Relaxed structures: Pb3Se2Te

In Pb3Se2Te, every Pb atom was replaced by Cd or Sn. Each began in the structure of Pb3Se2Te, and the atoms and the lattice relaxed within its symmetry.

Cd3Se2Te (P-3m1), relaxed in PBEsol (VASP):
{"group": "P-3m1", "cell": {"a": 4.045, "c": 10.117}, "sites": [["Cd", "1a", 0, 0, 0], ["Cd", "2d", "1/3", "2/3", 0.6842], ["Se", "2d", "1/3", "2/3", 0.1595], ["Te", "1b", 0, 0, 0.5]]}

Cd3Se2Te (P-3m1), relaxed in LDA (Quantum ESPRESSO):
{"group": "P-3m1", "cell": {"a": 3.991, "c": 9.964}, "sites": [["Cd", "1a", 0, 0, 0], ["Cd", "2d", "1/3", "2/3", 0.6843], ["Se", "2d", "1/3", "2/3", 0.1594], ["Te", "1b", 0, 0, 0.5]]}

Sn3Se2Te (P-3m1), relaxed in LDA (Quantum ESPRESSO):
{"group": "P-3m1", "cell": {"a": 4.251, "c": 10.366}, "sites": [["Se", "2d", "1/3", "2/3", 0.1596], ["Sn", "1a", 0, 0, 0], ["Sn", "2d", "1/3", "2/3", 0.6819], ["Te", "1b", 0, 0, 0.5]]}

Sn3Se2Te (P-3m1), held on the lattice of Pb3Se2Te, relaxed in PBEsol (VASP):
{"group": "P-3m1", "cell": {"a": 4.396, "c": 10.757}, "sites": [["Se", "2d", "1/3", "2/3", 0.1599], ["Sn", "1a", 0, 0, 0], ["Sn", "2d", "1/3", "2/3", 0.6811], ["Te", "1b", 0, 0, 0.5]]}

Sn3Se2Te (P-3m1), held on the lattice of Pb3Se2Te, relaxed in LDA (Quantum ESPRESSO):
{"group": "P-3m1", "cell": {"a": 4.348, "c": 10.634}, "sites": [["Se", "2d", "1/3", "2/3", 0.1597], ["Sn", "1a", 0, 0, 0], ["Sn", "2d", "1/3", "2/3", 0.6811], ["Te", "1b", 0, 0, 0.5]]}
